Relaxed structures: NaNCO

In NaNCO, every N atom was replaced by P or As. Each began in the structure of NaNCO, and the atoms and the lattice relaxed within its symmetry.

NaNCO (R3m), relaxed in PBEsol (VASP):
{"group": "R3m", "cell": {"a": 3.608, "c": 15.103}, "sites": [["C", "3a", 0, 0, 0.0008], ["N", "3a", 0, 0, 0.9218], ["Na", "3a", 0, 0, 0.5053], ["O", "3a", 0, 0, 0.0821]]}

NaNCO (R3m), relaxed in vdW-DF-C09 (SIESTA):
{"group": "R3m", "cell": {"a": 3.554, "c": 15.176}, "sites": [["C", "3a", 0, 0, 0.0014], ["N", "3a", 0, 0, 0.9214], ["Na", "3a", 0, 0, 0.5042], ["O", "3a", 0, 0, 0.083]]}

NaPCO (R3m), unstable to distortion according to a learned potential, relaxed in LAK (VASP):
{"group": "R3m", "cell": {"a": 4.105, "c": 16.146}, "sites": [["C", "3a", 0, 0, 0.0172], ["Na", "3a", 0, 0, 0.4799], ["O", "3a", 0, 0, 0.0935], ["P", "3a", 0, 0, 0.9194]]}

NaPCO (R3m), unstable to distortion according to a learned potential, relaxed in vdW-DF-C09 (SIESTA):
{"group": "R3m", "cell": {"a": 4.05, "c": 16.393}, "sites": [["C", "3a", 0, 0, 0.0181], ["Na", "3a", 0, 0, 0.4774], ["O", "3a", 0, 0, 0.0945], ["P", "3a", 0, 0, 0.92]]}

NaAsCO (R3m), unstable to distortion according to a learned potential, relaxed in vdW-DF-C09 (SIESTA) (doubtful: it relaxed to a cell whose proportions differ from the given one's by over 8%):
{"group": "R3m", "cell": {"a": 5.014, "c": 14.652}, "sites": [["As", "3a", 0, 0, 0.1172], ["C", "3a", 0, 0, 0.996], ["Na", "3a", 0, 0, 0.4631], ["O", "3a", 0, 0, 0.9137]]}
